Crystal record: KMnW2O8 (P-1)

The starting structure is that of RbFeMo2O8 (P-3), with Fe replaced by Mn, Mo replaced by W, and Rb replaced by K.

Method
VASP relaxed the atoms and the lattice in PBE+U, with PBE PAW potentials (O, K_sv, Mn_pv, W_sv), a 520 eV cutoff, Gaussian smearing of 0.05 eV, U = 3.9 eV on Mn d, U = 6.2 eV on W d and 4×4×4 k-points along the computed cell's own vectors. r2SCAN was run once at that geometry, with no U, from the same starting spins. The spins are collinear and spin–orbit coupling is left out, so no moment has an orbital part. An atom's moment is the part within a sphere round it, so the atoms' moments needn't add up to the cell's. In a test, such moments on V to Ni lay typically 0.2 to 0.4 μB from measured ordered moments. In a test, a search of spin orders like the one below ended with antiparallel spins for three in four known antiferromagnets, and with parallel ones for seven in eight ferromagnets.

Computing times, on virtual CPUs of a shared Intel Xeon server
Method | k-points | Work | Runs | Total CPU time
PBE+U (VASP) | 4×4×4 | 1 cell of 24 atoms, relaxed | 34 | 37 h
r2SCAN (VASP) | 4×4×4 | 1 cell of 24 atoms, fixed geometry | 1 | 2.8 h
A total includes any relaxation, mostly from another method's geometry, and further runs for band edges, spin states, other properties or references, whose cells and meshes can differ.

A machine-learned potential finds that the relaxed structure, once disturbed, distorts and gains about 14 meV per atom or more. The PBE+U formation energy is against the pure elements, each relaxed by the same method but with no U on Mn or W. It includes the fitted corrections of Wang et al. (2021) that the Materials Project uses: −0.687 eV for each O, −1.668 eV for each Mn and −4.438 eV for each W. In a test on known compounds, such values lay typically 0.05 eV per atom from measured enthalpies, and over 0.18 in one case of ten. It doesn't show whether the crystal is stable against other compounds.

Structure
The crystal is triclinic (P-1). Its 24-atom cell in extended XYZ format, in Å:
24
Lattice="-5.5192 -0.3203 0.1787 2.706 -4.7498 -7.9231 2.2583 -4.9011 7.849" pbc="T T T"
O -0.7 -6.508 3.38
O 0.145 -3.463 -3.275
O -1.401 -6.088 0.534
O 0.846 -3.883 -0.43
O -1.973 -3.813 -1.325
O -0.193 -8.709 1.547
O -0.361 -1.262 -1.443
O 1.419 -6.158 1.429
O -0.476 -6.433 -4.506
O -0.079 -3.539 4.611
O -3.883 -1.262 0.571
O 3.329 -8.709 -0.467
O 0.509 -8.639 -1.362
O -2.676 -3.884 1.584
O 2.121 -6.087 -1.48
O -1.064 -1.333 1.466
K 2.594 -4.788 -3.98
K 2.37 -4.863 3.906
Mn 0 0 0
Mn 2.482 -4.825 -0.037
W -0.326 -3.113 -1.603
W -0.229 -6.858 1.707
W 2.156 -7.938 -1.64
W -2.711 -2.033 1.744

Spin moments in μB, in the same order of atoms:
PBE+U: 0.01 0.01 0.01 0.01 −0.02 −0.02 −0.02 −0.02 −0.01 −0.01 −0.01 −0.01 0.02 0.02 0.02 0.02 0.00 0.00 3.83 −3.83 −0.02 −0.02 0.02 0.02
r2SCAN: 0.01 0.01 0.00 0.00 −0.03 −0.01 −0.01 −0.03 −0.01 −0.01 0.00 0.00 0.03 0.01 0.01 0.03 0.00 0.00 3.71 −3.71 −0.02 −0.02 0.02 0.02

Results
Net spin moment of the 24-atom cell: PBE+U gives 0.00 μB, r2SCAN gives 0.00 μB
Formation energy: PBE+U gives −2.131 eV/atom
Volume: PBE+U gives 18.01 Å³ per atom

In PBE+U the state given has antiparallel spins that cancel, and a gap at the computed k-points. Its spins started with sizes of 5 μB on Mn. The cell was doubled to hold this order. The crystal was first relaxed from a start with parallel spins, and two other patterns of signs were then tried at that geometry. The lower lay 151 meV per atom of Mn below the first state, so it was relaxed in its turn and is the one given. The first had parallel spins, with a net moment of 8.00 μB for this cell. An order that wasn't tried may lie lower. The relaxation kept the symmetry of the atoms and their starting spins. Any distortions of under 0.02 Å were then averaged out. The crystal started in the space group P-3 and ended in P-1. That change may belong to this one state at 0 K, and need not be seen in a sample.